Relaxed structures: TaW5Mo2

One point defect at a time was put into TaW5Mo2: Mo vacancy; Mo-on-Ta antisite; Mo-on-W antisite (next to 8 W). The perfect cell has 32 atoms. Its lattice was held, and the atoms relaxed.

TaW5Mo2 (I4/mmm), relaxed in r2SCAN+SOC:
{"group": "I4/mmm", "cell": {"a": 6.357, "c": 6.356}, "sites": [["Mo", "4c", 0, 0.5, 0], ["Ta", "2a", 0, 0, 0], ["W", "2b", 0, 0, 0.5], ["W", "8f", 0.25, 0.25, 0.25]]}

A neutral Mo vacancy in TaW5Mo2 (I4/mmm), 32-atom cell, relaxed in r2SCAN:
{"group": "Fmmm", "cell": {"a": 12.711, "b": 12.711, "c": 12.713}, "sites": [["Mo", "4a", 0, 0, 0], ["Mo", "8e", 0.25, 0.25, 0], ["Mo", "8f", 0.25, 0.25, 0.25], ["Mo", "8i", 0, 0, 0.2521], ["Ta", "8c", 0, 0.25, 0.25], ["Ta", "8g", 0.2481, 0, 0.5], ["W", "8d", 0.25, 0, 0.25], ["W", "8h", 0, 0.2479, 0.5], ["W", "32p", 0.1236, 0.1242, 0.3757], ["W", "32p", 0.1254, 0.1248, 0.1247]]}

A neutral Mo vacancy in TaW5Mo2 (I4/mmm), 32-atom cell, relaxed in PBEsol:
{"group": "Fmmm", "cell": {"a": 12.643, "b": 12.643, "c": 12.644}, "sites": [["Mo", "4a", 0, 0, 0], ["Mo", "8e", 0.25, 0.25, 0], ["Mo", "8f", 0.25, 0.25, 0.25], ["Mo", "8i", 0, 0, 0.252], ["Ta", "8c", 0, 0.25, 0.25], ["Ta", "8g", 0.2481, 0, 0.5], ["W", "8d", 0.25, 0, 0.25], ["W", "8h", 0, 0.248, 0.5], ["W", "32p", 0.1236, 0.1243, 0.3757], ["W", "32p", 0.1252, 0.1247, 0.1247]]}

A neutral Mo vacancy in TaW5Mo2 (I4/mmm), 32-atom cell, relaxed in r2SCAN+SOC:
{"group": "Fmmm", "cell": {"a": 12.712, "b": 12.714, "c": 12.714}, "sites": [["Mo", "4b", 0, 0, 0.5], ["Mo", "8c", 0, 0.25, 0.25], ["Mo", "8f", 0.25, 0.25, 0.25], ["Mo", "8g", 0.2482, 0, 0], ["Ta", "8e", 0.25, 0.25, 0], ["Ta", "8i", 0, 0, 0.2485], ["W", "8d", 0.25, 0, 0.25], ["W", "8h", 0, 0.2483, 0], ["W", "32p", 0.1241, 0.124, 0.1235], ["W", "32p", 0.1248, 0.1249, 0.3746]]}

A neutral Mo-on-Ta antisite in TaW5Mo2 (I4/mmm), 32-atom cell, relaxed in r2SCAN:
{"group": "I4/mmm", "cell": {"a": 8.988, "c": 12.713}, "sites": [["Mo", "2a", 0, 0, 0], ["Mo", "8f", 0.25, 0.25, 0.25], ["Mo", "8h", 0.2498, 0.2498, 0], ["Ta", "2b", 0, 0, 0.5], ["Ta", "4d", 0, 0.5, 0.25], ["W", "4c", 0, 0.5, 0], ["W", "4e", 0, 0, 0.2499], ["W", "16n", 0, 0.2481, 0.124], ["W", "16n", 0, 0.2505, 0.3747]]}

A neutral Mo-on-Ta antisite in TaW5Mo2 (I4/mmm), 32-atom cell, relaxed in PBEsol:
{"group": "I4/mmm", "cell": {"a": 8.94, "c": 12.644}, "sites": [["Mo", "2a", 0, 0, 0], ["Mo", "8f", 0.25, 0.25, 0.25], ["Mo", "8h", 0.2497, 0.2497, 0], ["Ta", "2b", 0, 0, 0.5], ["Ta", "4d", 0, 0.5, 0.25], ["W", "4c", 0, 0.5, 0], ["W", "4e", 0, 0, 0.2499], ["W", "16n", 0, 0.2482, 0.124], ["W", "16n", 0, 0.2505, 0.3747]]}

A neutral Mo-on-Ta antisite in TaW5Mo2 (I4/mmm), 32-atom cell, relaxed in r2SCAN+SOC:
{"group": "I4/mmm", "cell": {"a": 8.99, "c": 12.712}, "sites": [["Mo", "2a", 0, 0, 0], ["Mo", "8f", 0.25, 0.25, 0.25], ["Mo", "8h", 0.2498, 0.2498, 0], ["Ta", "2b", 0, 0, 0.5], ["Ta", "4d", 0, 0.5, 0.25], ["W", "4c", 0, 0.5, 0], ["W", "4e", 0, 0, 0.25], ["W", "16n", 0, 0.2481, 0.124], ["W", "16n", 0, 0.2504, 0.3747]]}

A neutral Mo-on-W antisite (next to 8 W) in TaW5Mo2 (I4/mmm), 32-atom cell, relaxed in r2SCAN:
{"group": "I4/mmm", "cell": {"a": 8.988, "c": 12.713}, "sites": [["Mo", "2b", 0, 0, 0.5], ["Mo", "8f", 0.25, 0.25, 0.25], ["Mo", "8h", 0.2499, 0.2499, 0], ["Ta", "4c", 0, 0.5, 0], ["Ta", "4e", 0, 0, 0.2498], ["W", "2a", 0, 0, 0], ["W", "4d", 0, 0.5, 0.25], ["W", "16n", 0, 0.2498, 0.3751], ["W", "16n", 0, 0.25, 0.125]]}

A neutral Mo-on-W antisite (next to 8 W) in TaW5Mo2 (I4/mmm), 32-atom cell, relaxed in PBEsol:
{"group": "I4/mmm", "cell": {"a": 8.94, "c": 12.644}, "sites": [["Mo", "2b", 0, 0, 0.5], ["Mo", "8f", 0.25, 0.25, 0.25], ["Mo", "8h", 0.25, 0.25, 0], ["Ta", "4c", 0, 0.5, 0], ["Ta", "4e", 0, 0, 0.2499], ["W", "2a", 0, 0, 0], ["W", "4d", 0, 0.5, 0.25], ["W", "16n", 0, 0.2497, 0.3752], ["W", "16n", 0, 0.25, 0.125]]}

A neutral Mo-on-W antisite (next to 8 W) in TaW5Mo2 (I4/mmm), 32-atom cell, relaxed in r2SCAN+SOC:
{"group": "I4/mmm", "cell": {"a": 8.99, "c": 12.712}, "sites": [["Mo", "2a", 0, 0, 0], ["Mo", "8f", 0.25, 0.25, 0.25], ["Mo", "8h", 0.2499, 0.2499, 0.5], ["Ta", "4c", 0, 0.5, 0], ["Ta", "4e", 0, 0, 0.2502], ["W", "2b", 0, 0, 0.5], ["W", "4d", 0, 0.5, 0.25], ["W", "16n", 0, 0.2497, 0.1249], ["W", "16n", 0, 0.25, 0.375]]}
